Relaxed structures: LiSr4B3N6

In LiSr4B3N6, one Sr atom in 16 was replaced by Ba or La. All runs used one cell of 56 atoms, in which the atoms and the lattice relaxed.

LiSr4B3N6 (Im-3m), relaxed in r2SCAN:
{"group": "Im-3m", "cell": {"a": 7.445}, "sites": [["B", "6b", 0, 0, 0.5], ["Li", "2a", 0, 0, 0], ["N", "12e", 0, 0, 0.3198], ["Sr", "8c", 0.25, 0.25, 0.25]]}

LiSr4B3N6 (Im-3m), relaxed in r2SCAN+SOC:
{"group": "Im-3m", "cell": {"a": 7.445}, "sites": [["B", "6b", 0, 0, 0.5], ["Li", "2a", 0, 0, 0], ["N", "12e", 0, 0, 0.3198], ["Sr", "8c", 0.25, 0.25, 0.25]]}

LiSr4B3N6 (Im-3m), relaxed in HISS:
{"group": "Im-3m", "cell": {"a": 7.422}, "sites": [["B", "6b", 0, 0, 0.5], ["Li", "2a", 0, 0, 0], ["N", "12e", 0, 0, 0.3209], ["Sr", "8c", 0.25, 0.25, 0.25]]}

Ba substituting for Sr in LiSr4B3N6 (Im-3m), 1 in 16, relaxed in r2SCAN:
{"group": "R-3m", "cell": {"a": 10.518, "c": 26.138}, "sites": [["B", "18h", 0.002, 0.501, 0.875], ["B", "18h", 0.0048, 0.5024, 0.3756], ["Ba", "3a", 0, 0, 0], ["Li", "6c", 0, 0, 0.1329], ["Li", "6c", 0, 0, 0.3748], ["N", "18h", 0.1055, 0.211, 0.1787], ["N", "18h", 0.1067, 0.2133, 0.6768], ["N", "18h", 0.1073, 0.2146, 0.4289], ["N", "18h", 0.1105, 0.5553, 0.5926], ["Sr", "3b", 0, 0, 0.5], ["Sr", "6c", 0, 0, 0.2513], ["Sr", "9d", 0, 0.5, 0.5], ["Sr", "9e", 0, 0.5, 0], ["Sr", "18h", 0.0004, 0.5002, 0.2489]]}

Ba substituting for Sr in LiSr4B3N6 (Im-3m), 1 in 16, relaxed in PBEsol:
{"group": "R-3m", "cell": {"a": 10.43, "c": 25.919}, "sites": [["B", "18h", 0.0012, 0.5006, 0.8751], ["B", "18h", 0.0038, 0.5019, 0.3759], ["Ba", "3a", 0, 0, 0], ["Li", "6c", 0, 0, 0.1307], ["Li", "6c", 0, 0, 0.3753], ["N", "18h", 0.1052, 0.2105, 0.1784], ["N", "18h", 0.1062, 0.2125, 0.4282], ["N", "18h", 0.1063, 0.2127, 0.6768], ["N", "18h", 0.1099, 0.2198, 0.9254], ["Sr", "3b", 0, 0, 0.5], ["Sr", "6c", 0, 0, 0.2509], ["Sr", "9d", 0, 0.5, 0.5], ["Sr", "9e", 0, 0.5, 0], ["Sr", "18h", 0.0006, 0.5003, 0.249]]}

Ba substituting for Sr in LiSr4B3N6 (Im-3m), 1 in 16, relaxed in r2SCAN+SOC:
{"group": "R-3m", "cell": {"a": 10.518, "c": 26.138}, "sites": [["B", "18h", 0.002, 0.501, 0.875], ["B", "18h", 0.0048, 0.5024, 0.3756], ["Ba", "3a", 0, 0, 0], ["Li", "6c", 0, 0, 0.1329], ["Li", "6c", 0, 0, 0.3748], ["N", "18h", 0.1055, 0.211, 0.1787], ["N", "18h", 0.1067, 0.2133, 0.6768], ["N", "18h", 0.1073, 0.2146, 0.4289], ["N", "18h", 0.1105, 0.5553, 0.5926], ["Sr", "3b", 0, 0, 0.5], ["Sr", "6c", 0, 0, 0.2513], ["Sr", "9d", 0, 0.5, 0.5], ["Sr", "9e", 0, 0.5, 0], ["Sr", "18h", 0.0004, 0.5002, 0.2489]]}

Ba substituting for Sr in LiSr4B3N6 (Im-3m), 1 in 16, relaxed in HSE06:
{"group": "R-3m", "cell": {"a": 10.517, "c": 26.115}, "sites": [["B", "18h", 0.0026, 0.5013, 0.8748], ["B", "18h", 0.0055, 0.5028, 0.3754], ["Ba", "3a", 0, 0, 0], ["Li", "6c", 0, 0, 0.1342], ["Li", "6c", 0, 0, 0.3738], ["N", "18h", 0.1052, 0.2105, 0.1787], ["N", "18h", 0.1064, 0.2128, 0.6767], ["N", "18h", 0.1077, 0.2155, 0.4291], ["N", "18h", 0.1097, 0.5548, 0.5929], ["Sr", "3b", 0, 0, 0.5], ["Sr", "6c", 0, 0, 0.2515], ["Sr", "9d", 0, 0.5, 0.5], ["Sr", "9e", 0, 0.5, 0], ["Sr", "18h", 0.0005, 0.5002, 0.2489]]}

Ba substituting for Sr in LiSr4B3N6 (Im-3m), 1 in 16, relaxed in HISS:
{"group": "R-3m", "cell": {"a": 10.488, "c": 26.045}, "sites": [["B", "18h", 0.0025, 0.5012, 0.8749], ["B", "18h", 0.0053, 0.5026, 0.3754], ["Ba", "3a", 0, 0, 0], ["Li", "6c", 0, 0, 0.1339], ["Li", "6c", 0, 0, 0.3742], ["N", "18h", 0.1056, 0.2112, 0.1789], ["N", "18h", 0.1068, 0.2136, 0.6769], ["N", "18h", 0.1079, 0.2158, 0.4292], ["N", "18h", 0.1093, 0.5546, 0.5929], ["Sr", "3b", 0, 0, 0.5], ["Sr", "6c", 0, 0, 0.2514], ["Sr", "9d", 0, 0.5, 0.5], ["Sr", "9e", 0, 0.5, 0], ["Sr", "18h", 0.0005, 0.5002, 0.2489]]}

La substituting for Sr in LiSr4B3N6 (Im-3m), 1 in 16, relaxed in r2SCAN:
{"group": "R-3m", "cell": {"a": 10.574, "c": 25.739}, "sites": [["B", "18h", 0.0009, 0.5004, 0.1265], ["B", "18h", 0.0021, 0.5011, 0.3745], ["La", "3b", 0, 0, 0.5], ["Li", "6c", 0, 0, 0.1268], ["Li", "6c", 0, 0, 0.3709], ["N", "18h", 0.1043, 0.2087, 0.4315], ["N", "18h", 0.1056, 0.2111, 0.6778], ["N", "18h", 0.106, 0.212, 0.1783], ["N", "18h", 0.1076, 0.2152, 0.929], ["Sr", "3a", 0, 0, 0], ["Sr", "6c", 0, 0, 0.2497], ["Sr", "9d", 0, 0.5, 0.5], ["Sr", "9e", 0, 0.5, 0], ["Sr", "18h", 0.0035, 0.5017, 0.7492]]}

La substituting for Sr in LiSr4B3N6 (Im-3m), 1 in 16, relaxed in PBEsol:
{"group": "R-3m", "cell": {"a": 10.49, "c": 25.519}, "sites": [["B", "18h", 0.0015, 0.5008, 0.1264], ["B", "18h", 0.0015, 0.5008, 0.3746], ["La", "3b", 0, 0, 0.5], ["Li", "6c", 0, 0, 0.126], ["Li", "6c", 0, 0, 0.3721], ["N", "18h", 0.1032, 0.2064, 0.431], ["N", "18h", 0.1052, 0.2103, 0.6775], ["N", "18h", 0.1055, 0.211, 0.1781], ["N", "18h", 0.1066, 0.2131, 0.9284], ["Sr", "3a", 0, 0, 0], ["Sr", "6c", 0, 0, 0.2499], ["Sr", "9d", 0, 0.5, 0.5], ["Sr", "9e", 0, 0.5, 0], ["Sr", "18h", 0.0035, 0.5017, 0.7493]]}

La substituting for Sr in LiSr4B3N6 (Im-3m), 1 in 16, relaxed in r2SCAN+SOC:
{"group": "R-3m", "cell": {"a": 10.574, "c": 25.739}, "sites": [["B", "18h", 0.0009, 0.5004, 0.6265], ["B", "18h", 0.0021, 0.5011, 0.8745], ["La", "3a", 0, 0, 0], ["Li", "6c", 0, 0, 0.1291], ["Li", "6c", 0, 0, 0.3733], ["N", "18h", 0.1043, 0.2087, 0.9315], ["N", "18h", 0.1056, 0.2112, 0.1778], ["N", "18h", 0.106, 0.212, 0.6783], ["N", "18h", 0.1076, 0.2151, 0.4289], ["Sr", "3b", 0, 0, 0.5], ["Sr", "6c", 0, 0, 0.2503], ["Sr", "9d", 0, 0.5, 0.5], ["Sr", "9e", 0, 0.5, 0], ["Sr", "18h", 0.0035, 0.5017, 0.2492]]}
